Monoclinic BaSrF2ClI from first principles

BaSrF2ClI was derived from Ba2F2BrI (P4mm) by replacing Br by Cl, then making a 2 + 2 superlattice of Ba and Sr (100) planes (on the ordered crystal's own axes).

Method
The geometry is from PBEsol (VASP, 520 eV cutoff) under symmetry constraints. Single-point runs followed with the hybrid PBE0@PBE (GPAW). Values from the machine-learned potential PET-MAD-S 1.6 follow a separate relaxation.

Computing times, on virtual CPUs of a shared Intel Xeon (Granite Rapids) server
Method | k-points | One run
PBEsol (VASP) | 6×3×3 | not given
PBE0@PBE (GPAW) | 4×2×2 | 5.8 min on 2 CPUs
PET-MAD-S 1.6 | n/a | under 1 s on 1 CPU
One run is the wall time to compute the 12-atom cell from scratch, at fixed geometry with those k-points, plus any analysis of its bands, orbitals and charges, which differs between methods.

Spin-orbit coupling is left out of the properties listed below, though the crystal holds I. The formation energy's elemental references include the I2 molecule.

Structure
Monoclinic, Pm (No. 6), with a = 7.985 Å, b = 4.287 Å, c = 8.601 Å, β = 90.1°
F 1a (0.993, 0, 0.739), 1a (0.990, 0, 0.261), 1b (0.996, 1/2, 0.997), 1b (0.989, 1/2, 0.502)
Cl 1b (0.697, 1/2, 0.740), 1b (0.677, 1/2, 0.261)
I 1a (0.360, 0, 0.982), 1a (0.372, 0, 0.518)
Sr 1b (0.138, 1/2, 0.746), 1a (0.813, 0, 0.499)
Ba 1b (0.178, 1/2, 0.254), 1a (0.798, 0, 0.002)

Properties
Method | Band gap (eV) | Formation energy (eV/atom) | Volume per atom (Å³) | Bulk modulus (GPa)
PBEsol | 4.28 | −3.119 | 24.54 | n/a
PBE0@PBE | 6.21 | n/a | n/a | n/a
PET-MAD-S 1.6 | n/a | −3.439 | 25.28 | 31

In PBEsol the gap is nearly direct in this ordered cell; the valence edge is mainly I p. GLLB-SC in the program GPAW has no result, as it didn't converge within the allowed steps.

Stability
At 0 K, PET-MAD-S 1.6 finds no imaginary vibration in a supercell of 24 atoms.